Crystal record: Ta2MoWC3 (R3m)

Ta2MoWC3 was derived from Ta2NbWC3 (R3m; itself made from Ta4C3 by substitution) by replacing Nb by Mo.

Method
Structure relaxed by r2SCAN in our DFT code. Relaxed separately: PBEsol (our DFT code).

Computing times, on virtual CPUs of a shared AMD EPYC server
Method | k-points | One run
r2SCAN (our DFT code) | 13×13×13 | 2.3 min on 1 CPU
PBEsol (our DFT code) | 13×13×13 | 74 s on 1 CPU
OFR2 (VASP) | 13×13×13 | not given
SCAN (VASP) | 13×13×13 | not given
HSE06 (our DFT code) | 11×11×11 | 61 s on 12 CPUs
HISS+SOC (our DFT code) | 11×11×11 | 5.5 min on 16 CPUs
One run is the wall time to compute the 7-atom cell from scratch, at fixed geometry with those k-points, plus any analysis of its bands, orbitals and charges, which differs between methods.

The formation energy's elemental references include diamond-cubic C. The resistivity is only the part that phonons cause in a perfect, ordered crystal, by the Boltzmann equation with harmonic phonons and no thermal expansion. In tests, half of 74 compounds measured 1.1 to 2 times r2SCAN's value, or 1.2 to 2.1 times PBEsol's, in part from their defects. A quarter measured more, carbides often several times as much, and a few about a third less than was computed. Spin-orbit coupling is left out, and can matter with Ta or W: in tests with Ta, W, Re, Ir and Pt, leaving it out put the resistivity 4 to 36% low. With a mean free path under about 3 nm a real metal's resistivity begins to saturate. That is left out, and may be why PBEsol puts titanium's and vanadium's about 25% high. Vanadium's is 60% high in r2SCAN, which makes its coupling too strong. The mean over directions is the inverse of the mean conductivity, and is near a polycrystal's value.

Structure
data_Ta2MoWC3
_symmetry_space_group_name_H-M 'R3m'
_symmetry_Int_Tables_number 160
_cell_length_a 3.078
_cell_length_b 3.078
_cell_length_c 30.127
_cell_angle_alpha 90
_cell_angle_beta 90
_cell_angle_gamma 120
loop_
_atom_site_label
_atom_site_fract_x
_atom_site_fract_y
_atom_site_fract_z
C1 0 0 0.4962
C2 0 0 0.0057
C3 0 0 0.9143
Mo1 0 0 0.2052
Ta1 0 0 0.6267
Ta2 0 0 0.7906
W1 0 0 0.3762

Properties
Property | r2SCAN | PBEsol
Formation energy (eV/atom) | −0.274 | −0.274
Volume per atom (Å³) | 11.77 | 11.59
Resistivity from phonons at 300 K (mean over directions), in μΩ cm | 74.0 | 51.0
Bulk modulus (GPa) | n/a | 313

It has no band gap in r2SCAN, and the states at the Fermi level are mainly Ta d, W d and Mo d. It has none in HSE06 or HISS+SOC either.

Stability
At 0 K, r2SCAN finds no imaginary vibration in a supercell of 875 atoms, though the machine-learned potential PET-OMat-S finds it unstable, with imaginary vibration in a supercell of 28 atoms (down to 110i cm⁻¹).